Computed properties of Sc2As (P4/nmm)

The starting structure is a calculated one from the Open Quantum Materials Database.

How was it computed?
r2SCAN: meta-GGA DFT (our DFT code), gave the structure
HSE06: hybrid DFT (our DFT code), at the r2SCAN geometry
PBEsol: plane-wave DFT (our DFT code), relaxed for itself
MACE-MPA-0: machine-learned potential, relaxed for itself

Computing times, on virtual CPUs of a shared AMD EPYC server
Method | k-points | One run
r2SCAN (our DFT code) | 9×9×5 | 28 s on 1 CPU
r2SCAN (VASP) | 9×9×5 | not given
PBEsol (our DFT code) | 9×9×5 | 18 s on 1 CPU
TASK (VASP) | 9×9×5 | not given
r2SCAN+D3(BJ)-ATM (our DFT code) | 9×9×5 | 24 s on 1 CPU
HSE06 (our DFT code) | 9×9×5 | 57 s on 6 CPUs
MACE-MPA-0 | n/a | under 1 s on 1 CPU
One run is the wall time to compute the 6-atom cell from scratch, at fixed geometry with those k-points, plus any analysis of its bands, orbitals and charges, which differs between methods.

HSE06 tends to make a metal's bands too wide and its moments too large, so a GGA is often nearer to measurement. The density of states is a broadened average over interpolated bands, and can be 20% or more from the value at the Fermi level itself.

Where are the atoms?
The crystal is tetragonal (P4/nmm). Its primitive cell in POSCAR format:
Sc2As
1.0
3.9878 0 0
0 3.9878 0
0 0 7.4726
Sc As
4 2
Direct
0 0 0
0.5 0.5 0
0.5 0 0.3538
0 0.5 0.6462
0.5 0 0.7226
0 0.5 0.2774

What does the calculation predict?
Property | r2SCAN | HSE06 | PBEsol | MACE-MPA-0
Formation energy (eV/atom) | −1.129 | n/a | −1.040 | −0.957
Volume per atom (Å³) | 19.81 | n/a | 19.21 | 19.87
Bulk modulus (GPa) | n/a | n/a | 91 | 85
Density of states at E_F (states/eV per atom) | 0.74 | 0.59 | 0.77 | n/a
Shear modulus (GPa) | n/a | n/a | 61 | 51
Debye temperature from elasticity (K) | n/a | n/a | 442 | 407
Highest phonon at Γ (cm⁻¹) | n/a | n/a | 299 | 280

It has no band gap in r2SCAN, and the states at the Fermi level are mainly Sc d. It has none in HSE06 either.

What is known of its stability?
At 0 K, PBEsol finds no imaginary vibration at the zone centre.